La2AgAuO4 (P2)

La2AgAuO4 was derived from LaAuS2 (Pc) by replacing S by O, then making a 2 + 2 superlattice of Au and Ag (001) planes (on the ordered crystal's own axes).

Structure relaxed by HSE06 in the program VASP. Relaxed separately: r2SCAN (VASP) and the machine-learned potential SevenNet-0+D3(BJ).

Computing times, on virtual CPUs of a shared Intel Xeon server
Method | k-points | One run
HSE06 (VASP) | 4×2×2 | 18 min on 16 CPUs
r2SCAN (VASP) | 7×3×3 | 4 min on 8 CPUs
mBJ (VASP) | 7×3×3 | 52 min on 2 CPUs
DD-RSH-CAM (VASP) | 4×2×2 | 11 min on 16 CPUs
SevenNet-0+D3(BJ) | n/a | under 1 s on 1 CPU
One run is the wall time to compute the 16-atom cell from scratch, at fixed geometry with those k-points, plus any analysis of its bands, orbitals and charges, which differs between methods. One run of DD-RSH-CAM (VASP) leaves out the run for its permittivity. Semilocal runs correct the energies, forces and stresses of HSE06 (VASP) for a coarse k-mesh, and a single run's time leaves them out.

The HSE06 k-mesh is coarse, which can put its gap about 0.05 eV off. A review of the runs doubts the band gap from mBJ (VASP), as the run may have ended in a false, metastable or unconverged electronic or spin state.

The crystal is monoclinic (P2). Its primitive cell in POSCAR format:
La2AgAuO4
1.0
3.8623 0 0.0157
0 8.5145 0
0.2356 0 8.8933
O La Ag Au
8 4 2 2
Direct
0.4907 0.3242 0.4952
0.5088 0.3242 0.9968
0.9998 0.6871 0.246
0.9998 0.6635 0.746
0.9998 0.0441 0.246
0.9998 0.0285 0.746
0.4975 0.9636 0.498
0.502 0.9636 0.994
0.9943 0.1387 0.4975
0.0052 0.1387 0.9945
0.4998 0.8638 0.246
0.4998 0.8576 0.746
0.2454 0.506 0.1206
0.7541 0.506 0.3714
0.2504 0.4952 0.6187
0.7491 0.4952 0.8733

Property | Method and value
Band gap (eV) | HSE06 gives 2.79, r2SCAN gives 1.94
Formation energy (eV/atom) | HSE06 gives −2.280, r2SCAN gives −2.412, SevenNet-0+D3(BJ) gives −2.216
Volume per atom (Å³) | HSE06 gives 18.28, r2SCAN gives 18.25, SevenNet-0+D3(BJ) gives 18.06
Bulk modulus (GPa) | SevenNet-0+D3(BJ) gives 98

In HSE06 the gap is direct in this ordered cell. The hybrid DD-RSH-CAM in the program VASP disagrees on the band gap, giving 3.54 eV.

At 0 K, SevenNet-0+D3(BJ) finds no imaginary vibration in a supercell of 32 atoms.